Relaxed structures: ZrWGe2Si2

Films of ZrWGe2Si2 with (010) faces were cut to different thicknesses. Each has the bulk's composition, and bare surfaces. Indices refer to the conventional cell of the ordered crystal (Amm2). On the tetragonal axes of the simpler crystal in which Zr and W aren't told apart, (010) is of the type {110}. The in-plane lattice was held at the bulk's, and all atoms relaxed.

ZrWGe2Si2 (Amm2), relaxed in PBE:
{"group": "Amm2", "cell": {"a": 4.75, "b": 4.762, "c": 8.437}, "sites": [["Ge", "2a", 0, 0, 0.6686], ["Ge", "2b", 0.5, 0, 0.1671], ["Si", "2a", 0, 0, 0.3359], ["Si", "2b", 0.5, 0, 0.8345], ["W", "2b", 0.5, 0, 0.4956], ["Zr", "2a", 0, 0, 0.9983]]}

The (010) surface of ZrWGe2Si2 (Amm2), 4.8 Å film, relaxed in PBE:
12
Lattice="4.75 0 0 0 8.437 0 0 0 15.381" pbc="T T F"
Ge 2.375 6 6.125
Ge 0 1.335 6.375
Zr 0 4.273 6.387
Si 2.375 2.428 6.56
Si 0 7.047 6.793
W 2.375 0.009 7.166
W 2.375 4.228 8.216
Si 0 2.829 8.588
Si 2.375 6.646 8.821
Zr 0 0.055 8.994
Ge 0 5.554 9.006
Ge 2.375 1.781 9.256

The (010) surface of ZrWGe2Si2 (Amm2), 7.1 Å film, relaxed in PBE:
18
Lattice="4.75 0 0 0 8.437 0 0 0 17.7621" pbc="T T F"
Ge 0 1.224 6.155
Zr 0 4.161 6.394
Ge 2.375 5.667 6.505
Si 0 7.147 6.489
Si 2.375 2.749 6.719
W 2.375 8.414 6.775
Zr 0 0.073 8.881
Ge 2.375 1.45 8.881
Si 0 2.969 8.881
W 2.375 4.283 8.881
Ge 0 5.62 8.881
Si 2.375 7.033 8.881
Si 2.375 2.749 11.043
W 2.375 8.414 10.987
Ge 2.375 5.667 11.257
Si 0 7.147 11.273
Zr 0 4.161 11.368
Ge 0 1.224 11.607

The (010) surface of ZrWGe2Si2 (Amm2), 9.5 Å film, relaxed in PBE:
24
Lattice="4.75 0 0 0 8.437 0 0 0 20.1431" pbc="T T F"
Ge 0 1.287 6.251
Zr 0 4.17 6.301
Si 0 7.179 6.426
Ge 2.375 5.66 6.512
Si 2.375 2.73 6.688
W 2.375 8.411 6.826
Ge 0 5.621 8.749
Si 0 2.878 8.777
Zr 0 0.018 8.868
W 2.375 4.206 8.913
Si 2.375 7.015 8.906
Ge 2.375 1.448 8.951
Si 2.375 2.796 11.237
Ge 2.375 5.666 11.192
W 2.375 8.425 11.23
Zr 0 4.236 11.275
Ge 0 1.402 11.394
Si 0 7.097 11.367
W 2.375 4.192 13.317
Si 2.375 6.948 13.455
Ge 2.375 1.442 13.631
Si 0 2.96 13.717
Zr 0 8.389 13.843
Ge 0 5.506 13.892
